Relaxed structures: TiMoN2

One point defect at a time was put into strained TiMoN2: Ti-on-Mo antisite; H interstitial. The perfect cell has 36 atoms. Its lattice was held, and the atoms relaxed.

TiMoN2 (P-3m1), under +0.5% of biaxial strain in the (0001) plane, relaxed in PBE (VASP):
{"group": "P-3m1", "cell": {"a": 2.879, "c": 5.559}, "sites": [["Mo", "1b", 0, 0, 0.5], ["N", "2d", "1/3", "2/3", 0.7585], ["Ti", "1a", 0, 0, 0]]}

A neutral Ti-on-Mo antisite in TiMoN2 (P-3m1), under +0.5% of biaxial strain in the (0001) plane, 36-atom cell, relaxed in PBE (VASP):
{"group": "R-3m", "cell": {"a": 8.636, "c": 16.676}, "sites": [["Mo", "6c", 0, 0, 0.1671], ["Mo", "18g", 0, 0.3384, 0.5], ["N", "18h", 0.1101, 0.2203, 0.7459], ["N", "18h", 0.1105, 0.5552, 0.0834], ["N", "18h", 0.1108, 0.5554, 0.7467], ["Ti", "3a", 0, 0, 0], ["Ti", "3b", 0, 0, 0.5], ["Ti", "6c", 0, 0, 0.3358], ["Ti", "18f", 0, 0.3344, 0]]}

A neutral H interstitial in TiMoN2 (P-3m1), under +0.5% of biaxial strain in the (0001) plane, 36-atom cell, relaxed in PBE (VASP):
{"group": "R3m", "cell": {"a": 8.636, "c": 16.676}, "sites": [["H", "3a", 0, 0, 0.6457], ["Mo", "9b", 0.2199, 0.4398, 0.2769], ["Mo", "9b", 0.2213, 0.4426, 0.9444], ["Mo", "9b", 0.2221, 0.4442, 0.6116], ["N", "3a", 0, 0, 0.1927], ["N", "3a", 0, 0, 0.5201], ["N", "3a", 0, 0, 0.8584], ["N", "9b", 0.105, 0.5525, 0.3675], ["N", "9b", 0.1106, 0.2212, 0.0308], ["N", "9b", 0.1107, 0.5554, 0.0304], ["N", "18c", 0.001, 0.3334, 0.1921], ["Ti", "9b", 0.2207, 0.1104, 0.1117], ["Ti", "9b", 0.2221, 0.4442, 0.4446], ["Ti", "9b", 0.2222, 0.1111, 0.4437]]}
